Relaxed structures: Ni2AuIn2

In Ni2AuIn2, every Ni atom was replaced by Cu or Pd. Each began in the structure of Ni2AuIn2, and the atoms and the lattice relaxed within its symmetry.

Ni2AuIn2 (P3m1), relaxed in SG4 (VASP):
{"group": "P3m1", "cell": {"a": 4.282, "c": 5.223}, "sites": [["Au", "1b", "1/3", "2/3", 0.6429], ["In", "1a", 0, 0, 0.9612], ["In", "1c", "2/3", "1/3", 0.3757], ["Ni", "1b", "1/3", "2/3", 0.1404], ["Ni", "1c", "2/3", "1/3", 0.8798]]}

Ni2AuIn2 (P3m1), relaxed in WC (Quantum ESPRESSO):
{"group": "P3m1", "cell": {"a": 4.283, "c": 5.232}, "sites": [["Au", "1b", "1/3", "2/3", 0.6411], ["In", "1a", 0, 0, 0.9611], ["In", "1c", "2/3", "1/3", 0.3765], ["Ni", "1b", "1/3", "2/3", 0.1395], ["Ni", "1c", "2/3", "1/3", 0.8817]]}

Ni2AuIn2 (P3m1), relaxed in LDA (SIESTA):
{"group": "P3m1", "cell": {"a": 4.252, "c": 5.188}, "sites": [["Au", "1b", "1/3", "2/3", 0.6413], ["In", "1a", 0, 0, 0.9633], ["In", "1c", "2/3", "1/3", 0.3759], ["Ni", "1b", "1/3", "2/3", 0.1391], ["Ni", "1c", "2/3", "1/3", 0.8804]]}

Cu2AuIn2 (P3m1), relaxed in r2SCAN (our DFT code):
{"group": "P3m1", "cell": {"a": 4.4, "c": 5.317}, "sites": [["Au", "1b", "1/3", "2/3", 0.638], ["Cu", "1b", "1/3", "2/3", 0.1407], ["Cu", "1c", "2/3", "1/3", 0.8976], ["In", "1a", 0, 0, 0.9323], ["In", "1c", "2/3", "1/3", 0.3915]]}

Cu2AuIn2 (P3m1), relaxed in SG4 (VASP):
{"group": "P3m1", "cell": {"a": 4.372, "c": 5.284}, "sites": [["Au", "1b", "1/3", "2/3", 0.6408], ["Cu", "1b", "1/3", "2/3", 0.1425], ["Cu", "1c", "2/3", "1/3", 0.8935], ["In", "1a", 0, 0, 0.9335], ["In", "1c", "2/3", "1/3", 0.3897]]}

Cu2AuIn2 (P3m1), relaxed in WC (Quantum ESPRESSO):
{"group": "P3m1", "cell": {"a": 4.371, "c": 5.284}, "sites": [["Au", "1b", "1/3", "2/3", 0.639], ["Cu", "1b", "1/3", "2/3", 0.1416], ["Cu", "1c", "2/3", "1/3", 0.895], ["In", "1a", 0, 0, 0.9343], ["In", "1c", "2/3", "1/3", 0.3901]]}

Cu2AuIn2 (P3m1), relaxed in LDA (SIESTA):
{"group": "P3m1", "cell": {"a": 4.344, "c": 5.253}, "sites": [["Au", "1b", "1/3", "2/3", 0.6402], ["Cu", "1b", "1/3", "2/3", 0.1413], ["Cu", "1c", "2/3", "1/3", 0.8932], ["In", "1a", 0, 0, 0.9355], ["In", "1c", "2/3", "1/3", 0.3899]]}

Pd2AuIn2 (P3m1), relaxed in r2SCAN (our DFT code):
{"group": "P3m1", "cell": {"a": 4.494, "c": 5.513}, "sites": [["Au", "1b", "1/3", "2/3", 0.6412], ["In", "1a", 0, 0, 0.9565], ["In", "1c", "2/3", "1/3", 0.379], ["Pd", "1b", "1/3", "2/3", 0.1486], ["Pd", "1c", "2/3", "1/3", 0.8746]]}

Pd2AuIn2 (P3m1), relaxed in SG4 (VASP):
{"group": "P3m1", "cell": {"a": 4.462, "c": 5.469}, "sites": [["Au", "1b", "1/3", "2/3", 0.6422], ["In", "1a", 0, 0, 0.9556], ["In", "1c", "2/3", "1/3", 0.3794], ["Pd", "1b", "1/3", "2/3", 0.148], ["Pd", "1c", "2/3", "1/3", 0.8749]]}

Pd2AuIn2 (P3m1), relaxed in WC (Quantum ESPRESSO):
{"group": "P3m1", "cell": {"a": 4.467, "c": 5.487}, "sites": [["Au", "1b", "1/3", "2/3", 0.641], ["In", "1a", 0, 0, 0.9554], ["In", "1c", "2/3", "1/3", 0.3802], ["Pd", "1b", "1/3", "2/3", 0.1481], ["Pd", "1c", "2/3", "1/3", 0.8753]]}

Pd2AuIn2 (P3m1), relaxed in LDA (SIESTA):
{"group": "P3m1", "cell": {"a": 4.43, "c": 5.422}, "sites": [["Au", "1b", "1/3", "2/3", 0.6416], ["In", "1a", 0, 0, 0.9555], ["In", "1c", "2/3", "1/3", 0.38], ["Pd", "1b", "1/3", "2/3", 0.1471], ["Pd", "1c", "2/3", "1/3", 0.8757]]}

Cu2AuIn2 (P3m1), held on the lattice of Ni2AuIn2, relaxed in r2SCAN (our DFT code):
{"group": "P3m1", "cell": {"a": 4.303, "c": 5.253}, "sites": [["Au", "1b", "1/3", "2/3", 0.6388], ["Cu", "1b", "1/3", "2/3", 0.1424], ["Cu", "1c", "2/3", "1/3", 0.8906], ["In", "1a", 0, 0, 0.9412], ["In", "1c", "2/3", "1/3", 0.3871]]}

Cu2AuIn2 (P3m1), held on the lattice of Ni2AuIn2, relaxed in SG4 (VASP):
{"group": "P3m1", "cell": {"a": 4.282, "c": 5.223}, "sites": [["Au", "1b", "1/3", "2/3", 0.6407], ["Cu", "1b", "1/3", "2/3", 0.1435], ["Cu", "1c", "2/3", "1/3", 0.8882], ["In", "1a", 0, 0, 0.9415], ["In", "1c", "2/3", "1/3", 0.3861]]}

Cu2AuIn2 (P3m1), held on the lattice of Ni2AuIn2, relaxed in WC (Quantum ESPRESSO):
{"group": "P3m1", "cell": {"a": 4.283, "c": 5.232}, "sites": [["Au", "1b", "1/3", "2/3", 0.6392], ["Cu", "1b", "1/3", "2/3", 0.1429], ["Cu", "1c", "2/3", "1/3", 0.8892], ["In", "1a", 0, 0, 0.9423], ["In", "1c", "2/3", "1/3", 0.3864]]}

Cu2AuIn2 (P3m1), held on the lattice of Ni2AuIn2, relaxed in LDA (SIESTA):
{"group": "P3m1", "cell": {"a": 4.252, "c": 5.188}, "sites": [["Au", "1b", "1/3", "2/3", 0.6402], ["Cu", "1b", "1/3", "2/3", 0.1429], ["Cu", "1c", "2/3", "1/3", 0.8848], ["In", "1a", 0, 0, 0.9474], ["In", "1c", "2/3", "1/3", 0.3847]]}
